Relaxed structures: TiPt3

A uniaxial stress strained TiPt3 along [111]. Positive strain is tensile. The atoms and the rest of the lattice relaxed, so that the only stress is the imposed one.

TiPt3 (Pm-3m), relaxed in optB86b-vdW (VASP):
{"group": "Pm-3m", "cell": {"a": 3.926}, "sites": [["Pt", "3c", 0, 0.5, 0.5], ["Ti", "1a", 0, 0, 0]]}

TiPt3 (Pm-3m), -2% uniaxial strain along [111], relaxed in r2SCAN (our DFT code):
{"group": "R-3m", "cell": {"a": 5.576, "c": 6.655}, "sites": [["Pt", "9e", 0, 0.5, 0], ["Ti", "3a", 0, 0, 0]]}

TiPt3 (Pm-3m), -2% uniaxial strain along [111], relaxed in PBEsol (our DFT code):
{"group": "R-3m", "cell": {"a": 5.545, "c": 6.619}, "sites": [["Pt", "9e", 0, 0.5, 0], ["Ti", "3a", 0, 0, 0]]}

TiPt3 (Pm-3m), -2% uniaxial strain along [111], relaxed in optB86b-vdW (VASP):
{"group": "R-3m", "cell": {"a": 5.584, "c": 6.665}, "sites": [["Pt", "9e", 0, 0.5, 0], ["Ti", "3a", 0, 0, 0]]}

TiPt3 (Pm-3m), -2% uniaxial strain along [111], relaxed in LAK (VASP):
{"group": "R-3m", "cell": {"a": 5.639, "c": 6.73}, "sites": [["Pt", "9e", 0, 0.5, 0], ["Ti", "3a", 0, 0, 0]]}

TiPt3 (Pm-3m), -2% uniaxial strain along [111], relaxed in HSE06 (our DFT code):
{"group": "R-3m", "cell": {"a": 5.559, "c": 6.636}, "sites": [["Pt", "9e", 0, 0.5, 0], ["Ti", "3a", 0, 0, 0]]}

TiPt3 (Pm-3m), -1% uniaxial strain along [111], relaxed in r2SCAN (our DFT code):
{"group": "R-3m", "cell": {"a": 5.56, "c": 6.723}, "sites": [["Pt", "9e", 0, 0.5, 0], ["Ti", "3a", 0, 0, 0]]}

TiPt3 (Pm-3m), -1% uniaxial strain along [111], relaxed in PBEsol (our DFT code):
{"group": "R-3m", "cell": {"a": 5.529, "c": 6.687}, "sites": [["Pt", "9e", 0, 0.5, 0], ["Ti", "3a", 0, 0, 0]]}

TiPt3 (Pm-3m), -1% uniaxial strain along [111], relaxed in optB86b-vdW (VASP):
{"group": "R-3m", "cell": {"a": 5.568, "c": 6.733}, "sites": [["Pt", "9e", 0, 0.5, 0], ["Ti", "3a", 0, 0, 0]]}

TiPt3 (Pm-3m), -1% uniaxial strain along [111], relaxed in LAK (VASP):
{"group": "R-3m", "cell": {"a": 5.622, "c": 6.799}, "sites": [["Pt", "9e", 0, 0.5, 0], ["Ti", "3a", 0, 0, 0]]}

TiPt3 (Pm-3m), -1% uniaxial strain along [111], relaxed in HSE06 (our DFT code):
{"group": "R-3m", "cell": {"a": 5.543, "c": 6.704}, "sites": [["Pt", "9e", 0, 0.5, 0], ["Ti", "3a", 0, 0, 0]]}

TiPt3 (Pm-3m), +1% uniaxial strain along [111], relaxed in r2SCAN (our DFT code):
{"group": "R-3m", "cell": {"a": 5.531, "c": 6.859}, "sites": [["Pt", "9e", 0, 0.5, 0], ["Ti", "3a", 0, 0, 0]]}

TiPt3 (Pm-3m), +1% uniaxial strain along [111], relaxed in PBEsol (our DFT code):
{"group": "R-3m", "cell": {"a": 5.501, "c": 6.822}, "sites": [["Pt", "9e", 0, 0.5, 0], ["Ti", "3a", 0, 0, 0]]}

TiPt3 (Pm-3m), +1% uniaxial strain along [111], relaxed in optB86b-vdW (VASP):
{"group": "R-3m", "cell": {"a": 5.539, "c": 6.869}, "sites": [["Pt", "9e", 0, 0.5, 0], ["Ti", "3a", 0, 0, 0]]}

TiPt3 (Pm-3m), +1% uniaxial strain along [111], relaxed in LAK (VASP):
{"group": "R-3m", "cell": {"a": 5.593, "c": 6.936}, "sites": [["Pt", "9e", 0, 0.5, 0], ["Ti", "3a", 0, 0, 0]]}

TiPt3 (Pm-3m), +1% uniaxial strain along [111], relaxed in HSE06 (our DFT code):
{"group": "R-3m", "cell": {"a": 5.515, "c": 6.839}, "sites": [["Pt", "9e", 0, 0.5, 0], ["Ti", "3a", 0, 0, 0]]}

TiPt3 (Pm-3m), +2% uniaxial strain along [111], relaxed in r2SCAN (our DFT code):
{"group": "R-3m", "cell": {"a": 5.518, "c": 6.927}, "sites": [["Pt", "9e", 0, 0.5, 0], ["Ti", "3a", 0, 0, 0]]}

TiPt3 (Pm-3m), +2% uniaxial strain along [111], relaxed in PBEsol (our DFT code):
{"group": "R-3m", "cell": {"a": 5.489, "c": 6.889}, "sites": [["Pt", "9e", 0, 0.5, 0], ["Ti", "3a", 0, 0, 0]]}

TiPt3 (Pm-3m), +2% uniaxial strain along [111], relaxed in optB86b-vdW (VASP):
{"group": "R-3m", "cell": {"a": 5.526, "c": 6.937}, "sites": [["Pt", "9e", 0, 0.5, 0], ["Ti", "3a", 0, 0, 0]]}

TiPt3 (Pm-3m), +2% uniaxial strain along [111], relaxed in LAK (VASP):
{"group": "R-3m", "cell": {"a": 5.581, "c": 7.005}, "sites": [["Pt", "9e", 0, 0.5, 0], ["Ti", "3a", 0, 0, 0]]}

TiPt3 (Pm-3m), +2% uniaxial strain along [111], relaxed in HSE06 (our DFT code):
{"group": "R-3m", "cell": {"a": 5.503, "c": 6.907}, "sites": [["Pt", "9e", 0, 0.5, 0], ["Ti", "3a", 0, 0, 0]]}

TiPt3 (Pm-3m), +2% uniaxial strain along [111], other dimensions held, relaxed in r2SCAN (our DFT code):
{"group": "R-3m", "cell": {"a": 5.545, "c": 6.927}, "sites": [["Pt", "9e", 0, 0.5, 0], ["Ti", "3a", 0, 0, 0]]}

TiPt3 (Pm-3m), +2% uniaxial strain along [111], other dimensions held, relaxed in PBEsol (our DFT code):
{"group": "R-3m", "cell": {"a": 5.515, "c": 6.889}, "sites": [["Pt", "9e", 0, 0.5, 0], ["Ti", "3a", 0, 0, 0]]}

TiPt3 (Pm-3m), +2% uniaxial strain along [111], other dimensions held, relaxed in optB86b-vdW (VASP):
{"group": "R-3m", "cell": {"a": 5.553, "c": 6.937}, "sites": [["Pt", "9e", 0, 0.5, 0], ["Ti", "3a", 0, 0, 0]]}

TiPt3 (Pm-3m), +2% uniaxial strain along [111], other dimensions held, relaxed in LAK (VASP):
{"group": "R-3m", "cell": {"a": 5.607, "c": 7.005}, "sites": [["Pt", "9e", 0, 0.5, 0], ["Ti", "3a", 0, 0, 0]]}

TiPt3 (Pm-3m), +2% uniaxial strain along [111], other dimensions held, relaxed in HSE06 (our DFT code):
{"group": "R-3m", "cell": {"a": 5.529, "c": 6.907}, "sites": [["Pt", "9e", 0, 0.5, 0], ["Ti", "3a", 0, 0, 0]]}
